NiAg3InBi (P3m1)

NiAg3InBi was modelled from NiCu3InBi (P3m1; itself made from Cu2In by substitution) by replacing Cu by Ag.

The geometry is from r2SCAN (VASP, 500 eV cutoff) under symmetry constraints. Values from PBEsol (GPAW) and the machine-learned potential PET-OMat-S follow a separate relaxation.

Computing times, on virtual CPUs of a shared Intel Xeon server
Method | k-points | One run
r2SCAN (VASP) | 10×10×6 | not given
r2SCAN (GPAW) | 10×10×6 | 3.9 min on 8 CPUs
PBEsol (GPAW) | 10×10×6 | 2.7 min on 4 CPUs
PET-OMat-S | n/a | under 1 s on 1 CPU
PBEsol+DMFT (w2dynamics) | 10×10×6 | not given
One run is the wall time to compute the 6-atom cell from scratch, at fixed geometry with those k-points, plus any analysis of its bands, orbitals and charges, which differs between methods. DMFT's k-points and times are for primitive cells, which can have fewer atoms, and one run covers its bands and all the iterations of its loop.

A machine-learned potential finds that this structure, once disturbed, distorts and gains at least 34 meV per atom. The properties listed below are for a state with no moment on Ni. The density of states is a broadened average over interpolated bands, and can be 20% or more from the value at the Fermi level itself.

The crystal is trigonal (P3m1). Its primitive cell in POSCAR format:
NiAg3InBi
1.0
4.5502 0 0
-2.2751 3.9406 0
0 0 6.4971
Ni Ag In Bi
1 3 1 1
Direct
0 0 0.5506
0 0 0.9731
0.6667 0.3333 0.1137
0.3333 0.6667 0.8421
0.6667 0.3333 0.6621
0.3333 0.6667 0.3584

Property | Method and value
Formation energy (eV/atom) | r2SCAN gives 0.143, PBEsol gives 0.109, PET-OMat-S gives 0.104
Volume per atom (Å³) | r2SCAN gives 19.42, PBEsol gives 18.59, PET-OMat-S gives 19.81
Density of states at E_F (states/eV per atom) | r2SCAN gives 0.39, PBEsol gives 0.42

It has no band gap in r2SCAN. Dynamical mean-field theory (PBEsol+DMFT in w2dynamics; U = 8.5 eV and J = 0.93 eV on Ni d) describes the paramagnet at 600 K. Such results depend on U and J. The paramagnet is a Fermi liquid. It has a mass enhancement of 1.2 and no large unscreened d moment.

At 0 K, PET-OMat-S finds almost no stiffness against one strain. In r2SCAN it is unstable against its elements.